Relaxed structures: In2S3

In In2S3, one In atom in 16 (site 1 of 3) was replaced by Ga or Ge. All runs used one cell of 40 atoms, in which the atoms and the lattice relaxed.

In2S3 (I41/amd), relaxed in r2SCAN:
{"group": "I4_1/amd", "origin": 2, "cell": {"a": 7.678, "c": 32.642}, "sites": [["In", "8d", 0, 0, 0.5], ["In", "8e", 0, 0.25, 0.0455], ["In", "16h", 0, 0.0181, 0.1679], ["S", "16h", 0, 0.0066, 0.2493], ["S", "16h", 0, 0.0117, 0.5779], ["S", "16h", 0, 0.0217, 0.9129]]}

In2S3 (I41/amd), relaxed in PBEsol:
{"group": "I4_1/amd", "origin": 2, "cell": {"a": 7.634, "c": 32.506}, "sites": [["In", "8d", 0, 0, 0.5], ["In", "8e", 0, 0.25, 0.0455], ["In", "16h", 0, 0.0187, 0.1678], ["S", "16h", 0, 0.0071, 0.2491], ["S", "16h", 0, 0.0099, 0.578], ["S", "16h", 0, 0.0228, 0.9128]]}

In2S3 (I41/amd), relaxed in r2SCAN+D3(BJ):
{"group": "I4_1/amd", "origin": 2, "cell": {"a": 7.636, "c": 32.444}, "sites": [["In", "8c", 0, 0, 0], ["In", "8e", 0, 0.25, 0.2045], ["In", "16h", 0, 0.019, 0.6676], ["S", "16h", 0, 0.0068, 0.7491], ["S", "16h", 0, 0.0094, 0.0784], ["S", "16h", 0, 0.0222, 0.4131]]}

Ga substituting for In (site 1 of 3) in In2S3 (I41/amd), 1 in 16, relaxed in r2SCAN:
{"group": "C2/m", "cell": {"a": 33.382, "b": 7.661, "c": 7.651, "beta": 102.95}, "sites": [["Ga", "2d", 0, 0.5, 0.5], ["In", "2b", 0, 0.5, 0], ["In", "4e", 0.25, 0.25, 0], ["In", "4i", 0.0444, 0, 0.7951], ["In", "4i", 0.167, 0, 0.151], ["In", "4i", 0.1676, 0, 0.6868], ["In", "4i", 0.2042, 0.5, 0.4552], ["In", "8j", 0.0805, 0.2674, 0.3336], ["S", "4i", 0.072, 0.5, 0.5657], ["S", "4i", 0.0782, 0.5, 0.0928], ["S", "4i", 0.0859, 0, 0.109], ["S", "4i", 0.0867, 0, 0.5659], ["S", "4i", 0.2489, 0, 0.2432], ["S", "4i", 0.2492, 0, 0.7555], ["S", "8j", 0.0002, 0.2632, 0.7424], ["S", "8j", 0.1619, 0.2297, 0.4147], ["S", "8j", 0.1718, 0.2389, 0.9233]]}

Ga substituting for In (site 1 of 3) in In2S3 (I41/amd), 1 in 16, relaxed in PBEsol:
{"group": "C2/m", "cell": {"a": 33.258, "b": 7.614, "c": 7.605, "beta": 102.92}, "sites": [["Ga", "2d", 0, 0.5, 0.5], ["In", "2b", 0, 0.5, 0], ["In", "4e", 0.25, 0.25, 0], ["In", "4i", 0.0445, 0, 0.7949], ["In", "4i", 0.167, 0, 0.1504], ["In", "4i", 0.1676, 0, 0.6874], ["In", "4i", 0.2042, 0.5, 0.4552], ["In", "8j", 0.0806, 0.2682, 0.3337], ["S", "4i", 0.0723, 0.5, 0.5677], ["S", "4i", 0.0783, 0.5, 0.0908], ["S", "4i", 0.0859, 0, 0.11], ["S", "4i", 0.0869, 0, 0.5651], ["S", "4i", 0.2487, 0, 0.2427], ["S", "4i", 0.249, 0, 0.7556], ["S", "8j", 0.0001, 0.2642, 0.7412], ["S", "8j", 0.1618, 0.2287, 0.4144], ["S", "8j", 0.1717, 0.2408, 0.9233]]}

Ga substituting for In (site 1 of 3) in In2S3 (I41/amd), 1 in 16, relaxed in r2SCAN+D3(BJ):
{"group": "C2/m", "cell": {"a": 33.187, "b": 7.617, "c": 7.608, "beta": 102.96}, "sites": [["Ga", "2d", 0, 0.5, 0.5], ["In", "2b", 0, 0.5, 0], ["In", "4e", 0.25, 0.25, 0], ["In", "4i", 0.0444, 0, 0.7949], ["In", "4i", 0.1667, 0, 0.1498], ["In", "4i", 0.1673, 0, 0.6874], ["In", "4i", 0.2043, 0.5, 0.4552], ["In", "8j", 0.0808, 0.2685, 0.3339], ["S", "4i", 0.0726, 0.5, 0.5684], ["S", "4i", 0.0787, 0.5, 0.0908], ["S", "4i", 0.0856, 0, 0.1091], ["S", "4i", 0.0865, 0, 0.5652], ["S", "4i", 0.2487, 0, 0.243], ["S", "4i", 0.249, 0, 0.7554], ["S", "8j", 0.0001, 0.2637, 0.7418], ["S", "8j", 0.1621, 0.2293, 0.4148], ["S", "8j", 0.1712, 0.2413, 0.9228]]}

Ge substituting for In (site 1 of 3) in In2S3 (I41/amd), 1 in 16, spin-polarized, relaxed in r2SCAN:
{"group": "C2/m", "cell": {"a": 33.469, "b": 7.667, "c": 7.638, "beta": 102.94}, "sites": [["Ge", "2d", 0, 0.5, 0.5], ["In", "2b", 0, 0.5, 0], ["In", "4e", 0.25, 0.25, 0], ["In", "4i", 0.0446, 0, 0.7968], ["In", "4i", 0.1672, 0, 0.1501], ["In", "4i", 0.1678, 0, 0.6863], ["In", "4i", 0.2042, 0.5, 0.456], ["In", "8j", 0.0814, 0.2688, 0.3364], ["S", "4i", 0.0768, 0.5, 0.5716], ["S", "4i", 0.0778, 0.5, 0.0921], ["S", "4i", 0.0859, 0, 0.1108], ["S", "4i", 0.0868, 0, 0.5671], ["S", "4i", 0.2489, 0, 0.2426], ["S", "4i", 0.2492, 0, 0.7552], ["S", "8j", 0.0001, 0.2629, 0.7412], ["S", "8j", 0.1623, 0.229, 0.4135], ["S", "8j", 0.1719, 0.239, 0.9225]]}

Ge substituting for In (site 1 of 3) in In2S3 (I41/amd), 1 in 16, spin-polarized, relaxed in PBEsol:
{"group": "C2/m", "cell": {"a": 33.284, "b": 7.626, "c": 7.593, "beta": 102.88}, "sites": [["Ge", "2d", 0, 0.5, 0.5], ["In", "2b", 0, 0.5, 0], ["In", "4e", 0.25, 0.25, 0], ["In", "4i", 0.0446, 0, 0.7971], ["In", "4i", 0.167, 0, 0.1492], ["In", "4i", 0.1678, 0, 0.6868], ["In", "4i", 0.2041, 0.5, 0.4563], ["In", "8j", 0.0814, 0.2695, 0.337], ["S", "4i", 0.0767, 0.5, 0.5741], ["S", "4i", 0.0779, 0.5, 0.091], ["S", "4i", 0.0858, 0, 0.1124], ["S", "4i", 0.0869, 0, 0.5663], ["S", "4i", 0.2487, 0, 0.2419], ["S", "4i", 0.2492, 0, 0.7555], ["S", "8j", 0.0002, 0.2644, 0.74], ["S", "8j", 0.1621, 0.2279, 0.4134], ["S", "8j", 0.1716, 0.2408, 0.9222]]}

Ge substituting for In (site 1 of 3) in In2S3 (I41/amd), 1 in 16, spin-polarized, relaxed in r2SCAN+D3(BJ):
{"group": "C2/m", "cell": {"a": 33.249, "b": 7.627, "c": 7.597, "beta": 102.94}, "sites": [["Ge", "2d", 0, 0.5, 0.5], ["In", "2b", 0, 0.5, 0], ["In", "4e", 0.25, 0.25, 0], ["In", "4i", 0.0446, 0, 0.7969], ["In", "4i", 0.1668, 0, 0.1489], ["In", "4i", 0.1675, 0, 0.6871], ["In", "4i", 0.2042, 0.5, 0.456], ["In", "8j", 0.0817, 0.2697, 0.3368], ["S", "4i", 0.0771, 0.5, 0.5746], ["S", "4i", 0.0783, 0.5, 0.0906], ["S", "4i", 0.0856, 0, 0.1111], ["S", "4i", 0.0866, 0, 0.5664], ["S", "4i", 0.2487, 0, 0.2423], ["S", "4i", 0.2491, 0, 0.7552], ["S", "8j", 0, 0.2635, 0.2592], ["S", "8j", 0.1625, 0.2284, 0.4138], ["S", "8j", 0.1713, 0.2413, 0.9221]]}
